Relaxed structures: HfRhPdSn

One point defect at a time was put into HfRhPdSn: Sn vacancy; Hf vacancy. The perfect cell has 32 atoms. Its lattice was held, and the atoms relaxed.

HfRhPdSn (F-43m), relaxed in r2SCAN:
{"group": "F-43m", "cell": {"a": 6.508}, "sites": [["Hf", "4a", 0, 0, 0], ["Pd", "4c", 0.25, 0.25, 0.25], ["Rh", "4d", 0.25, 0.25, 0.75], ["Sn", "4b", 0, 0, 0.5]]}

A neutral Sn vacancy in HfRhPdSn (F-43m), 32-atom cell, relaxed in r2SCAN:
{"group": "F-43m", "cell": {"a": 13.017}, "sites": [["Hf", "4a", 0, 0, 0], ["Hf", "4b", 0, 0, 0.5], ["Hf", "24g", 0.0036, 0.25, 0.75], ["Pd", "16e", 0.1259, 0.1259, 0.3741], ["Pd", "16e", 0.1344, 0.1344, 0.8656], ["Rh", "16e", 0.1229, 0.1229, 0.1229], ["Rh", "16e", 0.1261, 0.1261, 0.6261], ["Sn", "4c", 0.25, 0.25, 0.25], ["Sn", "24f", 0, 0, 0.2487]]}

A neutral Sn vacancy in HfRhPdSn (F-43m), 32-atom cell, relaxed in PBEsol:
{"group": "F-43m", "cell": {"a": 12.947}, "sites": [["Hf", "4a", 0, 0, 0], ["Hf", "4b", 0, 0, 0.5], ["Hf", "24g", 0.0036, 0.25, 0.75], ["Pd", "16e", 0.1258, 0.1258, 0.3742], ["Pd", "16e", 0.1343, 0.1343, 0.8657], ["Rh", "16e", 0.1231, 0.1231, 0.1231], ["Rh", "16e", 0.1264, 0.1264, 0.6264], ["Sn", "4c", 0.25, 0.25, 0.25], ["Sn", "24f", 0, 0, 0.2487]]}

A neutral Hf vacancy in HfRhPdSn (F-43m), 32-atom cell, relaxed in r2SCAN:
{"group": "F-43m", "cell": {"a": 13.017}, "sites": [["Hf", "4b", 0, 0, 0.5], ["Hf", "24g", 0.0014, 0.25, 0.25], ["Pd", "16e", 0.1208, 0.1208, 0.3792], ["Pd", "16e", 0.1285, 0.1285, 0.8715], ["Rh", "16e", 0.1262, 0.1262, 0.6262], ["Rh", "16e", 0.1322, 0.1322, 0.1322], ["Sn", "4c", 0.25, 0.25, 0.25], ["Sn", "4d", 0.25, 0.25, 0.75], ["Sn", "24f", 0, 0, 0.2412]]}

A neutral Hf vacancy in HfRhPdSn (F-43m), 32-atom cell, relaxed in PBEsol:
{"group": "F-43m", "cell": {"a": 12.947}, "sites": [["Hf", "4b", 0, 0, 0.5], ["Hf", "24g", 0.0013, 0.25, 0.25], ["Pd", "16e", 0.1212, 0.1212, 0.3788], ["Pd", "16e", 0.1283, 0.1283, 0.8717], ["Rh", "16e", 0.1258, 0.1258, 0.6258], ["Rh", "16e", 0.1319, 0.1319, 0.1319], ["Sn", "4c", 0.25, 0.25, 0.25], ["Sn", "4d", 0.25, 0.25, 0.75], ["Sn", "24f", 0, 0, 0.2409]]}
